Relaxed structures: Au2AgIn2Sn

Biaxial strain was applied to Au2AgIn2Sn in the (001) plane. Positive strain is tensile. The atoms and the rest of the lattice relaxed, so that the only stress is the imposed one.

Au2AgIn2Sn (P-4m2), relaxed in rMS-RPBEl (VASP):
{"group": "P-4m2", "cell": {"a": 4.652, "c": 6.406}, "sites": [["Ag", "1d", 0, 0, 0.5], ["Au", "2g", 0, 0.5, 0.2478], ["In", "1b", 0.5, 0.5, 0], ["In", "1c", 0.5, 0.5, 0.5], ["Sn", "1a", 0, 0, 0]]}

Au2AgIn2Sn (P-4m2), relaxed in HSE12s (our DFT code):
{"group": "P-4m2", "cell": {"a": 4.714, "c": 6.31}, "sites": [["Ag", "1d", 0, 0, 0.5], ["Au", "2g", 0, 0.5, 0.2462], ["In", "1b", 0.5, 0.5, 0], ["In", "1c", 0.5, 0.5, 0.5], ["Sn", "1a", 0, 0, 0]]}

Au2AgIn2Sn (P-4m2), -0.75% biaxial strain in the (001) plane, relaxed in r2SCAN (our DFT code):
{"group": "P-4m2", "cell": {"a": 4.608, "c": 6.52}, "sites": [["Ag", "1d", 0, 0, 0.5], ["Au", "2g", 0, 0.5, 0.2487], ["In", "1b", 0.5, 0.5, 0], ["In", "1c", 0.5, 0.5, 0.5], ["Sn", "1a", 0, 0, 0]]}

Au2AgIn2Sn (P-4m2), -0.75% biaxial strain in the (001) plane, relaxed in PBEsol (our DFT code):
{"group": "P-4m2", "cell": {"a": 4.585, "c": 6.444}, "sites": [["Ag", "1d", 0, 0, 0.5], ["Au", "2g", 0, 0.5, 0.2499], ["In", "1b", 0.5, 0.5, 0], ["In", "1c", 0.5, 0.5, 0.5], ["Sn", "1a", 0, 0, 0]]}

Au2AgIn2Sn (P-4m2), -0.75% biaxial strain in the (001) plane, relaxed in r2SCAN+SOC (our DFT code):
{"group": "P-4m2", "cell": {"a": 4.598, "c": 6.497}, "sites": [["Ag", "1d", 0, 0, 0.5], ["Au", "2g", 0, 0.5, 0.2479], ["In", "1b", 0.5, 0.5, 0], ["In", "1c", 0.5, 0.5, 0.5], ["Sn", "1a", 0, 0, 0]]}

Au2AgIn2Sn (P-4m2), -0.75% biaxial strain in the (001) plane, relaxed in rMS-RPBEl (VASP):
{"group": "P-4m2", "cell": {"a": 4.617, "c": 6.477}, "sites": [["Ag", "1d", 0, 0, 0.5], ["Au", "2g", 0, 0.5, 0.2478], ["In", "1b", 0.5, 0.5, 0], ["In", "1c", 0.5, 0.5, 0.5], ["Sn", "1a", 0, 0, 0]]}

Au2AgIn2Sn (P-4m2), -0.75% biaxial strain in the (001) plane, relaxed in HSE06 (our DFT code):
{"group": "P-4m2", "cell": {"a": 4.677, "c": 6.374}, "sites": [["Ag", "1d", 0, 0, 0.5], ["Au", "2g", 0, 0.5, 0.247], ["In", "1b", 0.5, 0.5, 0], ["In", "1c", 0.5, 0.5, 0.5], ["Sn", "1a", 0, 0, 0]]}

Au2AgIn2Sn (P-4m2), -0.75% biaxial strain in the (001) plane, relaxed in HSE12s (our DFT code):
{"group": "P-4m2", "cell": {"a": 4.679, "c": 6.377}, "sites": [["Ag", "1d", 0, 0, 0.5], ["Au", "2g", 0, 0.5, 0.2465], ["In", "1b", 0.5, 0.5, 0], ["In", "1c", 0.5, 0.5, 0.5], ["Sn", "1a", 0, 0, 0]]}

Au2AgIn2Sn (P-4m2), -1.5% biaxial strain in the (001) plane, relaxed in r2SCAN (our DFT code):
{"group": "P-4m2", "cell": {"a": 4.573, "c": 6.606}, "sites": [["Ag", "1d", 0, 0, 0.5], ["Au", "2g", 0, 0.5, 0.2488], ["In", "1b", 0.5, 0.5, 0], ["In", "1c", 0.5, 0.5, 0.5], ["Sn", "1a", 0, 0, 0]]}

Au2AgIn2Sn (P-4m2), -1.5% biaxial strain in the (001) plane, relaxed in PBEsol (our DFT code):
{"group": "P-4m2", "cell": {"a": 4.55, "c": 6.525}, "sites": [["Ag", "1d", 0, 0, 0.5], ["Au", "2g", 0, 0.5, 0.2498], ["In", "1b", 0.5, 0.5, 0], ["In", "1c", 0.5, 0.5, 0.5], ["Sn", "1a", 0, 0, 0]]}

Au2AgIn2Sn (P-4m2), -1.5% biaxial strain in the (001) plane, relaxed in r2SCAN+SOC (our DFT code):
{"group": "P-4m2", "cell": {"a": 4.563, "c": 6.58}, "sites": [["Ag", "1d", 0, 0, 0.5], ["Au", "2g", 0, 0.5, 0.248], ["In", "1b", 0.5, 0.5, 0], ["In", "1c", 0.5, 0.5, 0.5], ["Sn", "1a", 0, 0, 0]]}

Au2AgIn2Sn (P-4m2), -1.5% biaxial strain in the (001) plane, relaxed in rMS-RPBEl (VASP):
{"group": "P-4m2", "cell": {"a": 4.582, "c": 6.551}, "sites": [["Ag", "1d", 0, 0, 0.5], ["Au", "2g", 0, 0.5, 0.2478], ["In", "1b", 0.5, 0.5, 0], ["In", "1c", 0.5, 0.5, 0.5], ["Sn", "1a", 0, 0, 0]]}

Au2AgIn2Sn (P-4m2), -1.5% biaxial strain in the (001) plane, relaxed in HSE06 (our DFT code):
{"group": "P-4m2", "cell": {"a": 4.642, "c": 6.455}, "sites": [["Ag", "1d", 0, 0, 0.5], ["Au", "2g", 0, 0.5, 0.2472], ["In", "1b", 0.5, 0.5, 0], ["In", "1c", 0.5, 0.5, 0.5], ["Sn", "1a", 0, 0, 0]]}

Au2AgIn2Sn (P-4m2), -1.5% biaxial strain in the (001) plane, relaxed in HSE12s (our DFT code):
{"group": "P-4m2", "cell": {"a": 4.643, "c": 6.458}, "sites": [["Ag", "1d", 0, 0, 0.5], ["Au", "2g", 0, 0.5, 0.2468], ["In", "1b", 0.5, 0.5, 0], ["In", "1c", 0.5, 0.5, 0.5], ["Sn", "1a", 0, 0, 0]]}

Au2AgIn2Sn (P-4m2), -2.25% biaxial strain in the (001) plane, relaxed in r2SCAN (our DFT code):
{"group": "P-4m2", "cell": {"a": 4.538, "c": 6.692}, "sites": [["Ag", "1d", 0, 0, 0.5], ["Au", "2g", 0, 0.5, 0.2489], ["In", "1b", 0.5, 0.5, 0], ["In", "1c", 0.5, 0.5, 0.5], ["Sn", "1a", 0, 0, 0]]}

Au2AgIn2Sn (P-4m2), -2.25% biaxial strain in the (001) plane, relaxed in PBEsol (our DFT code):
{"group": "P-4m2", "cell": {"a": 4.516, "c": 6.612}, "sites": [["Ag", "1d", 0, 0, 0.5], ["Au", "2g", 0, 0.5, 0.2498], ["In", "1b", 0.5, 0.5, 0], ["In", "1c", 0.5, 0.5, 0.5], ["Sn", "1a", 0, 0, 0]]}

Au2AgIn2Sn (P-4m2), -2.25% biaxial strain in the (001) plane, relaxed in r2SCAN+SOC (our DFT code):
{"group": "P-4m2", "cell": {"a": 4.528, "c": 6.663}, "sites": [["Ag", "1d", 0, 0, 0.5], ["Au", "2g", 0, 0.5, 0.248], ["In", "1b", 0.5, 0.5, 0], ["In", "1c", 0.5, 0.5, 0.5], ["Sn", "1a", 0, 0, 0]]}

Au2AgIn2Sn (P-4m2), -2.25% biaxial strain in the (001) plane, relaxed in rMS-RPBEl (VASP):
{"group": "P-4m2", "cell": {"a": 4.547, "c": 6.634}, "sites": [["Ag", "1d", 0, 0, 0.5], ["Au", "2g", 0, 0.5, 0.2478], ["In", "1b", 0.5, 0.5, 0], ["In", "1c", 0.5, 0.5, 0.5], ["Sn", "1a", 0, 0, 0]]}

Au2AgIn2Sn (P-4m2), -2.25% biaxial strain in the (001) plane, relaxed in HSE06 (our DFT code):
{"group": "P-4m2", "cell": {"a": 4.607, "c": 6.541}, "sites": [["Ag", "1d", 0, 0, 0.5], ["Au", "2g", 0, 0.5, 0.2474], ["In", "1b", 0.5, 0.5, 0], ["In", "1c", 0.5, 0.5, 0.5], ["Sn", "1a", 0, 0, 0]]}

Au2AgIn2Sn (P-4m2), -2.25% biaxial strain in the (001) plane, relaxed in HSE12s (our DFT code):
{"group": "P-4m2", "cell": {"a": 4.608, "c": 6.544}, "sites": [["Ag", "1d", 0, 0, 0.5], ["Au", "2g", 0, 0.5, 0.247], ["In", "1b", 0.5, 0.5, 0], ["In", "1c", 0.5, 0.5, 0.5], ["Sn", "1a", 0, 0, 0]]}

Au2AgIn2Sn (P-4m2), -2.25% biaxial strain in the (001) plane, other dimensions held, relaxed in r2SCAN (our DFT code):
{"group": "P-4m2", "cell": {"a": 4.538, "c": 6.44}, "sites": [["Ag", "1d", 0, 0, 0.5], ["Au", "2g", 0, 0.5, 0.2487], ["In", "1b", 0.5, 0.5, 0], ["In", "1c", 0.5, 0.5, 0.5], ["Sn", "1a", 0, 0, 0]]}

Au2AgIn2Sn (P-4m2), -2.25% biaxial strain in the (001) plane, other dimensions held, relaxed in PBEsol (our DFT code):
{"group": "P-4m2", "cell": {"a": 4.516, "c": 6.366}, "sites": [["Ag", "1d", 0, 0, 0.5], ["Au", "2g", 0, 0.5, 0.2497], ["In", "1b", 0.5, 0.5, 0], ["In", "1c", 0.5, 0.5, 0.5], ["Sn", "1a", 0, 0, 0]]}

Au2AgIn2Sn (P-4m2), -2.25% biaxial strain in the (001) plane, other dimensions held, relaxed in r2SCAN+SOC (our DFT code):
{"group": "P-4m2", "cell": {"a": 4.528, "c": 6.418}, "sites": [["Ag", "1d", 0, 0, 0.5], ["Au", "2g", 0, 0.5, 0.2478], ["In", "1b", 0.5, 0.5, 0], ["In", "1c", 0.5, 0.5, 0.5], ["Sn", "1a", 0, 0, 0]]}

Au2AgIn2Sn (P-4m2), -2.25% biaxial strain in the (001) plane, other dimensions held, relaxed in rMS-RPBEl (VASP):
{"group": "P-4m2", "cell": {"a": 4.547, "c": 6.406}, "sites": [["Ag", "1d", 0, 0, 0.5], ["Au", "2g", 0, 0.5, 0.2479], ["In", "1b", 0.5, 0.5, 0], ["In", "1c", 0.5, 0.5, 0.5], ["Sn", "1a", 0, 0, 0]]}

Au2AgIn2Sn (P-4m2), -2.25% biaxial strain in the (001) plane, other dimensions held, relaxed in HSE06 (our DFT code):
{"group": "P-4m2", "cell": {"a": 4.607, "c": 6.305}, "sites": [["Ag", "1d", 0, 0, 0.5], ["Au", "2g", 0, 0.5, 0.2475], ["In", "1b", 0.5, 0.5, 0], ["In", "1c", 0.5, 0.5, 0.5], ["Sn", "1a", 0, 0, 0]]}

Au2AgIn2Sn (P-4m2), -2.25% biaxial strain in the (001) plane, other dimensions held, relaxed in HSE12s (our DFT code):
{"group": "P-4m2", "cell": {"a": 4.608, "c": 6.31}, "sites": [["Ag", "1d", 0, 0, 0.5], ["Au", "2g", 0, 0.5, 0.247], ["In", "1b", 0.5, 0.5, 0], ["In", "1c", 0.5, 0.5, 0.5], ["Sn", "1a", 0, 0, 0]]}
